SrSnHgO2Br2 (Cm)

This crystal was built from Pb2HgO2Cl2 (C2/m) by replacing 50% of the Pb by Sn in an ordered pattern, then replacing Pb by Sr, then replacing Cl by Br.

Method
Structure relaxed by r2SCAN in our DFT code. Also run on that structure: the hybrid HSE06 (our DFT code). Relaxed separately: PBEsol (our DFT code).

Computing times, on virtual CPUs of a shared AMD EPYC server
Method | k-points | One run
r2SCAN (our DFT code) | 7×7×4 | 90 s on 1 CPU
PBEsol (our DFT code) | 7×7×4 | 62 s on 1 CPU
r2SCAN (our DFT code, second run) | 7×7×4 | 84 s on 2 CPUs
mTASK (VASP) | 7×7×4 | not given
HSE12s (our DFT code) | 4×4×2 | 56 s on 1 CPU
HSE06 (our DFT code) | 4×4×2 | 54 s on 1 CPU
One run is the wall time to compute the 7-atom cell from scratch, at fixed geometry with those k-points, plus any analysis of its bands, orbitals and charges, which differs between methods.

Spin-orbit coupling is left out of the properties listed below, though the crystal holds Hg. The formation energy's elemental references include the Br2 molecule.

Structure
data_SrSnHgO2Br2
_symmetry_space_group_name_H-M 'Cm'
_symmetry_Int_Tables_number 8
_cell_length_a 11.909
_cell_length_b 3.966
_cell_length_c 8.198
_cell_angle_alpha 90
_cell_angle_beta 123.24
_cell_angle_gamma 90
loop_
_atom_site_label
_atom_site_fract_x
_atom_site_fract_y
_atom_site_fract_z
O1 0.1918 0 0.0596
O2 0.8089 0 0.9359
Br1 0.4117 0 0.6206
Br2 0.5648 0 0.3252
Hg1 0.9986 0 0.9914
Sn1 0.1978 0 0.8041
Sr1 0.8265 0 0.2633

Properties
Band gap (eV): r2SCAN gives 2.48, HSE06 gives 3.11, PBEsol gives 2.13
Formation energy (eV/atom): r2SCAN gives −1.626, PBEsol gives −1.522
Volume per atom (Å³): r2SCAN gives 23.13, PBEsol gives 22.26
Mean static permittivity: r2SCAN gives 17.9, PBEsol gives 17.5
Bulk modulus (GPa): PBEsol gives 39
Harmonic-mean electron mass (m_e): r2SCAN gives 0.857, PBEsol gives 0.714

In r2SCAN the gap is indirect; the valence edge is mainly O p, Sn s and Br p. mTASK in the program VASP disagrees on the harmonic-mean electron mass, giving 1.128 m_e.

Stability
At 0 K, r2SCAN finds no imaginary vibration at the zone centre.